Relaxed structures: TiO2

The amount of Cu in TiO2 was varied, by putting it in place of one Ti atom in cells of 48, 24 and 12 atoms. In each cell the atoms and the lattice relaxed.

TiO2 (Pbcn), relaxed in B1WC (VASP):
{"group": "Pbcn", "cell": {"a": 4.517, "b": 5.461, "c": 4.863}, "sites": [["O", "8d", 0.228, 0.1177, 0.0812], ["Ti", "4c", 0, 0.1742, 0.75]]}

Cu substituting for Ti in TiO2 (Pbcn), 6.25% Cu, spin-polarized, relaxed in r2SCAN (our DFT code):
{"group": "C2", "cell": {"a": 13.336, "b": 11.007, "c": 9.078, "beta": 132.86}, "sites": [["Cu", "2b", 0, 0.6992, 0.5], ["O", "4c", 0.0845, 0.0678, 0.6986], ["O", "4c", 0.0846, 0.5669, 0.7005], ["O", "4c", 0.0847, 0.3177, 0.7205], ["O", "4c", 0.0849, 0.5666, 0.1996], ["O", "4c", 0.085, 0.816, 0.2206], ["O", "4c", 0.085, 0.818, 0.7203], ["O", "4c", 0.0853, 0.316, 0.2201], ["O", "4c", 0.0867, 0.0662, 0.2017], ["O", "4c", 0.1612, 0.6847, 0.5516], ["O", "4c", 0.1644, 0.4348, 0.0292], ["O", "4c", 0.1647, 0.183, 0.0499], ["O", "4c", 0.1649, 0.934, 0.0278], ["O", "4c", 0.1654, 0.684, 0.0514], ["O", "4c", 0.1659, 0.1853, 0.55], ["O", "4c", 0.166, 0.9347, 0.531], ["O", "4c", 0.1667, 0.4333, 0.5304], ["Ti", "2a", 0, 0.2117, 0], ["Ti", "2a", 0, 0.7125, 0], ["Ti", "2b", 0, 0.2166, 0.5], ["Ti", "4c", 0.0001, 0.9601, 0.7432], ["Ti", "4c", 0.0015, 0.4608, 0.2507], ["Ti", "4c", 0.2458, 0.7871, 0.9907], ["Ti", "4c", 0.2472, 0.036, 0.2468], ["Ti", "4c", 0.2478, 0.7876, 0.4989], ["Ti", "4c", 0.2494, 0.5394, 0.248]]}

Cu substituting for Ti in TiO2 (Pbcn), 6.25% Cu, spin-polarized, relaxed in PBEsol (our DFT code):
{"group": "C2", "cell": {"a": 13.306, "b": 10.972, "c": 9.063, "beta": 132.89}, "sites": [["Cu", "2b", 0, 0.6992, 0.5], ["O", "4c", 0.0844, 0.0681, 0.6983], ["O", "4c", 0.0846, 0.3178, 0.7206], ["O", "4c", 0.0848, 0.5667, 0.1993], ["O", "4c", 0.0848, 0.5664, 0.7009], ["O", "4c", 0.0849, 0.8159, 0.2207], ["O", "4c", 0.0851, 0.8185, 0.7206], ["O", "4c", 0.0851, 0.316, 0.2201], ["O", "4c", 0.0865, 0.0662, 0.2014], ["O", "4c", 0.1619, 0.6848, 0.5526], ["O", "4c", 0.1643, 0.4349, 0.0291], ["O", "4c", 0.1647, 0.1829, 0.0499], ["O", "4c", 0.165, 0.934, 0.0276], ["O", "4c", 0.1656, 0.6842, 0.0517], ["O", "4c", 0.1658, 0.1852, 0.5503], ["O", "4c", 0.1662, 0.9347, 0.5311], ["O", "4c", 0.1669, 0.4333, 0.5305], ["Ti", "2a", 0, 0.2115, 0], ["Ti", "2a", 0, 0.7124, 0], ["Ti", "2b", 0, 0.2163, 0.5], ["Ti", "4c", 0.0002, 0.9596, 0.7431], ["Ti", "4c", 0.0017, 0.4605, 0.2508], ["Ti", "4c", 0.246, 0.7874, 0.9909], ["Ti", "4c", 0.2472, 0.036, 0.247], ["Ti", "4c", 0.2478, 0.7874, 0.4992], ["Ti", "4c", 0.2494, 0.5398, 0.248]]}

Cu substituting for Ti in TiO2 (Pbcn), 6.25% Cu, spin-polarized, relaxed in HSE06 (our DFT code):
{"group": "C2", "cell": {"a": 13.289, "b": 10.957, "c": 9.049, "beta": 132.86}, "sites": [["Cu", "2b", 0, 0.6987, 0.5], ["O", "4c", 0.0844, 0.5669, 0.6997], ["O", "4c", 0.0845, 0.3175, 0.7205], ["O", "4c", 0.0845, 0.0676, 0.6982], ["O", "4c", 0.0849, 0.8157, 0.2208], ["O", "4c", 0.0849, 0.5662, 0.1991], ["O", "4c", 0.0853, 0.8177, 0.7211], ["O", "4c", 0.0855, 0.3159, 0.2206], ["O", "4c", 0.0867, 0.0661, 0.2012], ["O", "4c", 0.1604, 0.6845, 0.5512], ["O", "4c", 0.1643, 0.4349, 0.0287], ["O", "4c", 0.1648, 0.1832, 0.0505], ["O", "4c", 0.1652, 0.9342, 0.0278], ["O", "4c", 0.1654, 0.6841, 0.0518], ["O", "4c", 0.1657, 0.935, 0.5303], ["O", "4c", 0.1661, 0.1856, 0.5505], ["O", "4c", 0.1669, 0.4333, 0.5301], ["Ti", "2a", 0, 0.2113, 0], ["Ti", "2a", 0, 0.7121, 0], ["Ti", "2b", 0, 0.2166, 0.5], ["Ti", "4c", 0.0004, 0.9601, 0.7437], ["Ti", "4c", 0.0017, 0.4602, 0.2505], ["Ti", "4c", 0.2457, 0.7874, 0.9907], ["Ti", "4c", 0.247, 0.0365, 0.2466], ["Ti", "4c", 0.2478, 0.7885, 0.498], ["Ti", "4c", 0.2495, 0.5394, 0.2481]]}

Cu substituting for Ti in TiO2 (Pbcn), 12.5% Cu, spin-polarized, relaxed in r2SCAN (our DFT code):
24
Lattice="-4.5342 0 4.8801 4.5323 0 4.8783 -4.5332 5.4932 0.0009" pbc="T T T"
Ti -2.267 1.808 1.22
Ti -4.501 4.541 1.258
O -1.242 3.403 2.037
O -1.002 0.674 2.082
O -3.313 2.111 2.821
O -3.471 4.857 2.845
Cu -0.001 0.828 3.659
Ti -2.195 3.65 3.722
O -5.755 2.111 4.499
O -1.227 2.132 4.496
O -5.597 4.857 4.476
O -1.036 4.879 4.525
O 1.001 0.674 5.237
O -3.491 0.635 5.263
O -3.306 3.395 5.269
O 1.241 3.403 5.282
Ti -2.268 1.761 6.099
Ti -4.567 4.541 6.062
O -1.045 0.635 6.935
O -1.229 3.395 6.93
O -3.309 2.132 7.703
O -3.499 4.879 7.674
Ti -0.002 0.969 8.539
Ti -2.341 3.65 8.477

Cu substituting for Ti in TiO2 (Pbcn), 12.5% Cu, spin-polarized, relaxed in PBEsol (our DFT code):
24
Lattice="-4.5227 0 4.8711 4.525 0 4.8733 -4.5238 5.4758 -0.0011" pbc="T T T"
Ti -2.262 1.794 1.218
Ti -4.499 4.53 1.248
O -1.24 3.395 2.033
O -1.005 0.668 2.064
O -3.303 2.108 2.821
O -3.463 4.842 2.837
Cu 0.001 0.822 3.654
Ti -2.192 3.632 3.71
O -5.743 2.108 4.486
O -1.217 2.129 4.489
O -5.583 4.842 4.469
O -1.033 4.865 4.513
O 1.006 0.668 5.245
O -3.481 0.634 5.253
O -3.295 3.383 5.262
O 1.241 3.395 5.276
Ti -2.26 1.757 6.09
Ti -4.546 4.53 6.058
O -1.04 0.634 6.926
O -1.226 3.383 6.917
O -3.304 2.129 7.69
O -3.488 4.865 7.667
Ti 0.002 0.964 8.526
Ti -2.329 3.632 8.469

Cu substituting for Ti in TiO2 (Pbcn), 12.5% Cu, spin-polarized, relaxed in HSE06 (our DFT code):
24
Lattice="-4.5217 0 4.8613 4.5212 0 4.8608 -4.5214 5.4719 0.0002" pbc="T T T"
Ti -2.261 1.823 1.215
Ti -4.488 4.526 1.254
O -1.245 3.392 2.027
O -0.99 0.672 2.084
O -3.301 2.097 2.807
O -3.469 4.843 2.834
Cu 0 0.815 3.646
Ti -2.179 3.628 3.721
O -5.742 2.097 4.485
O -1.23 2.121 4.478
O -5.574 4.843 4.458
O -1.028 4.855 4.507
O -3.485 0.634 5.244
O 0.99 0.672 5.207
O -3.295 3.384 5.249
O 1.245 3.392 5.265
Ti -4.556 4.526 6.038
Ti -2.261 1.754 6.076
O -1.037 0.634 6.908
O -1.227 3.384 6.904
O -3.494 4.855 7.646
O -3.292 2.121 7.675
Ti -2.343 3.628 8.432
Ti 0 0.962 8.507

Cu substituting for Ti in TiO2 (Pbcn), 25% Cu, spin-polarized, relaxed in r2SCAN (our DFT code):
12
Lattice="-4.5148 0 -0.0022 -0.0024 0 -4.8851 0 -5.4552 0" pbc="T T T"
O -3.508 -4.799 -4.52
O -3.28 -2.074 -4.486
Ti -2.259 -3.693 -3.665
Ti -0.002 -0.934 -3.664
O -1.011 -4.799 -2.809
O -1.239 -2.074 -2.844
O -3.311 -3.323 -2.066
O -3.464 -0.592 -2.07
Cu -0.001 -4.632 -1.221
Ti -2.258 -1.895 -1.222
O -1.205 -3.323 -0.379
O -1.052 -0.592 -0.375

Cu substituting for Ti in TiO2 (Pbcn), 25% Cu, spin-polarized, relaxed in PBEsol (our DFT code):
12
Lattice="-4.5056 0 -0.0044 -0.0048 0 -4.8783 0 -5.4344 0" pbc="T T T"
O -3.501 -4.784 -4.512
O -3.273 -2.069 -4.481
Ti -2.256 -3.685 -3.661
Ti -0.004 -0.93 -3.659
O -1.012 -4.784 -2.81
O -1.239 -2.069 -2.841
O -3.312 -3.302 -2.066
O -3.455 -0.586 -2.073
Cu -0.001 -4.614 -1.22
Ti -2.254 -1.894 -1.222
O -1.196 -3.302 -0.377
O -1.053 -0.586 -0.371
